Relaxed structures: Gd2BiO2

The amount of Ta in Gd2BiO2 was varied, by putting it in place of one Gd atom in cells of 25 and 10 atoms. In each cell the atoms and the lattice relaxed.

Ta substituting for Gd in Gd2BiO2 (I4/mmm), 10% Ta, spin-polarized, relaxed in PBEsol:
{"group": "I4", "cell": {"a": 8.631, "c": 12.989}, "sites": [["Bi", "2a", 0, 0, 0.6011], ["Bi", "8c", 0.0927, 0.2853, 0.0948], ["Gd", "2a", 0, 0, 0.2645], ["Gd", "8c", 0.0966, 0.3009, 0.4407], ["Gd", "8c", 0.1037, 0.3016, 0.7606], ["O", "4b", 0, 0.5, 0.3464], ["O", "8c", 0.0918, 0.8122, 0.8571], ["O", "8c", 0.1056, 0.7994, 0.352], ["Ta", "2a", 0, 0, 0.9207]]}

Ta substituting for Gd in Gd2BiO2 (I4/mmm), 25% Ta, spin-polarized, relaxed in PBEsol:
10
Lattice="3.8265 3.8265 0 3.8486 -3.8486 0 1.9132 1.9132 -6.1857" pbc="T T T"
Gd 3.826 3.826 -4.292
Gd 3.838 -0.011 -4.249
O 3.949 -1.937 -3.002
O 5.764 -0.123 -3.002
O 1.911 0.101 -3.002
O 3.726 1.915 -3.002
Ta 1.913 1.913 -2.123
Gd 5.751 1.902 -1.884
Bi 3.838 -0.011 -0.077
Bi 3.826 3.826 -0.107
